Relaxed structures: Pt5SnSb

In Pt5SnSb, one Sb atom in 4 was replaced by Si, In or Bi. All runs used one cell of 28 atoms, in which the atoms and the lattice relaxed.

Pt5SnSb (P4/mmm), relaxed in LDA (our DFT code):
{"group": "P4/mmm", "cell": {"a": 3.957, "c": 7.602}, "sites": [["Pt", "1a", 0, 0, 0], ["Pt", "4i", 0, 0.5, 0.264], ["Sb", "1b", 0, 0, 0.5], ["Sn", "1c", 0.5, 0.5, 0]]}

Si substituting for Sb in Pt5SnSb (P4/mmm), 1 in 4, relaxed in r2SCAN (our DFT code):
{"group": "I4/mmm", "cell": {"a": 8.046, "c": 14.889}, "sites": [["Pt", "4d", 0, 0.5, 0.25], ["Pt", "4e", 0, 0, 0.2551], ["Pt", "16n", 0, 0.2424, 0.3928], ["Pt", "16n", 0, 0.2506, 0.119], ["Sb", "2a", 0, 0, 0], ["Sb", "4c", 0, 0.5, 0], ["Si", "2b", 0, 0, 0.5], ["Sn", "8f", 0.25, 0.25, 0.25]]}

Si substituting for Sb in Pt5SnSb (P4/mmm), 1 in 4, relaxed in PBEsol (VASP):
{"group": "I4/mmm", "cell": {"a": 7.998, "c": 14.864}, "sites": [["Pt", "4d", 0, 0.5, 0.25], ["Pt", "4e", 0, 0, 0.2551], ["Pt", "16n", 0, 0.2428, 0.392], ["Pt", "16n", 0, 0.2505, 0.1192], ["Sb", "2a", 0, 0, 0], ["Sb", "4c", 0, 0.5, 0], ["Si", "2b", 0, 0, 0.5], ["Sn", "8f", 0.25, 0.25, 0.25]]}

Si substituting for Sb in Pt5SnSb (P4/mmm), 1 in 4, relaxed in LDA (our DFT code):
{"group": "I4/mmm", "cell": {"a": 7.937, "c": 14.794}, "sites": [["Pt", "4d", 0, 0.5, 0.25], ["Pt", "4e", 0, 0, 0.2553], ["Pt", "16n", 0, 0.243, 0.392], ["Pt", "16n", 0, 0.2505, 0.1194], ["Sb", "2a", 0, 0, 0], ["Sb", "4c", 0, 0.5, 0], ["Si", "2b", 0, 0, 0.5], ["Sn", "8f", 0.25, 0.25, 0.25]]}

In substituting for Sb in Pt5SnSb (P4/mmm), 1 in 4, relaxed in r2SCAN (our DFT code):
{"group": "I4/mmm", "cell": {"a": 8.047, "c": 15.199}, "sites": [["In", "2b", 0, 0, 0.5], ["Pt", "4d", 0, 0.5, 0.25], ["Pt", "4e", 0, 0, 0.2501], ["Pt", "16n", 0, 0.2496, 0.1174], ["Pt", "16n", 0, 0.2506, 0.3803], ["Sb", "2a", 0, 0, 0], ["Sb", "4c", 0, 0.5, 0], ["Sn", "8f", 0.25, 0.25, 0.25]]}

In substituting for Sb in Pt5SnSb (P4/mmm), 1 in 4, relaxed in PBEsol (VASP):
{"group": "I4/mmm", "cell": {"a": 7.997, "c": 15.175}, "sites": [["In", "2b", 0, 0, 0.5], ["Pt", "4d", 0, 0.5, 0.25], ["Pt", "4e", 0, 0, 0.25], ["Pt", "16n", 0, 0.2496, 0.1176], ["Pt", "16n", 0, 0.2505, 0.3802], ["Sb", "2a", 0, 0, 0], ["Sb", "4c", 0, 0.5, 0], ["Sn", "8f", 0.25, 0.25, 0.25]]}

In substituting for Sb in Pt5SnSb (P4/mmm), 1 in 4, relaxed in LDA (our DFT code):
{"group": "I4/mmm", "cell": {"a": 7.939, "c": 15.08}, "sites": [["In", "2b", 0, 0, 0.5], ["Pt", "4d", 0, 0.5, 0.25], ["Pt", "4e", 0, 0, 0.2501], ["Pt", "16n", 0, 0.2497, 0.1178], ["Pt", "16n", 0, 0.2504, 0.3803], ["Sb", "2a", 0, 0, 0], ["Sb", "4c", 0, 0.5, 0], ["Sn", "8f", 0.25, 0.25, 0.25]]}

Bi substituting for Sb in Pt5SnSb (P4/mmm), 1 in 4, relaxed in r2SCAN (our DFT code):
{"group": "I4/mmm", "cell": {"a": 8.023, "c": 15.467}, "sites": [["Bi", "2b", 0, 0, 0.5], ["Pt", "4d", 0, 0.5, 0.25], ["Pt", "4e", 0, 0, 0.2475], ["Pt", "16n", 0, 0.2498, 0.1166], ["Pt", "16n", 0, 0.2526, 0.3779], ["Sb", "2a", 0, 0, 0], ["Sb", "4c", 0, 0.5, 0], ["Sn", "8f", 0.25, 0.25, 0.25]]}

Bi substituting for Sb in Pt5SnSb (P4/mmm), 1 in 4, relaxed in PBEsol (VASP):
{"group": "I4/mmm", "cell": {"a": 7.972, "c": 15.448}, "sites": [["Bi", "2b", 0, 0, 0.5], ["Pt", "4d", 0, 0.5, 0.25], ["Pt", "4e", 0, 0, 0.2474], ["Pt", "16n", 0, 0.2499, 0.1169], ["Pt", "16n", 0, 0.2524, 0.3777], ["Sb", "2a", 0, 0, 0], ["Sb", "4c", 0, 0.5, 0], ["Sn", "8f", 0.25, 0.25, 0.25]]}

Bi substituting for Sb in Pt5SnSb (P4/mmm), 1 in 4, relaxed in LDA (our DFT code):
{"group": "I4/mmm", "cell": {"a": 7.913, "c": 15.359}, "sites": [["Bi", "2b", 0, 0, 0.5], ["Pt", "4d", 0, 0.5, 0.25], ["Pt", "4e", 0, 0, 0.2473], ["Pt", "16n", 0, 0.2499, 0.1169], ["Pt", "16n", 0, 0.2523, 0.3777], ["Sb", "2a", 0, 0, 0], ["Sb", "4c", 0, 0.5, 0], ["Sn", "8f", 0.25, 0.25, 0.25]]}
